Cu3Cl2Br (I4/mmm)

Cu3Cl2Br was modelled from Ag3Cl2Br (I4/mmm; itself made from AgCl by substitution) by replacing Ag by Cu.

How was it computed?
The geometry is from PBEsol (Quantum ESPRESSO, 50 Ry cutoff) under symmetry constraints. Values from the machine-learned potential PET-OMAD-S and PBE (VASP) follow a separate relaxation.

Computing times, on virtual CPUs of a shared server
Method | k-points | One run
PBEsol (Quantum ESPRESSO) | 8×8×8 | 4.2 min on 2 CPUs
PBE (VASP) | 8×8×8 | not given
PET-OMAD-S | n/a | under 1 s on 1 CPU
One run is the wall time to compute the 6-atom cell from scratch, at fixed geometry with those k-points, plus any analysis of its bands, orbitals and charges, which differs between methods.

A machine-learned potential finds that this structure, once disturbed, distorts and gains at least 165 meV per atom. The formation energy's elemental references include the Br2 molecule.

Where are the atoms?
data_Cu3Cl2Br
_symmetry_space_group_name_H-M 'I4/mmm'
_symmetry_Int_Tables_number 139
_cell_length_a 3.623
_cell_length_b 3.623
_cell_length_c 15.068
_cell_angle_alpha 90
_cell_angle_beta 90
_cell_angle_gamma 90
loop_
_atom_site_label
_atom_site_fract_x
_atom_site_fract_y
_atom_site_fract_z
Cl1 0 0 0.1693
Br1 0 0 0.5
Cu1 0 0 0
Cu2 0 0 0.3283

What does the calculation predict?
Band gap (eV): PBEsol gives 0.27, PBE gives 0.13
Formation energy (eV/atom): PBEsol gives −0.224, PET-OMAD-S gives −0.208, PBE gives −0.199
Volume per atom (Å³): PBEsol gives 16.48, PET-OMAD-S gives 16.60, PBE gives 18.14
Highest TO phonon at Γ (cm⁻¹): PBEsol gives 211, PET-OMAD-S gives 205

The tight-binding model GFN1-xTB disagrees on the band gap, giving 1.09 eV. mBJ in the program VASP has no result, as it failed a test of convergence.

What is known of its stability?
At 0 K, PBEsol finds it unstable, with imaginary vibration at the zone centre (down to 51i cm⁻¹).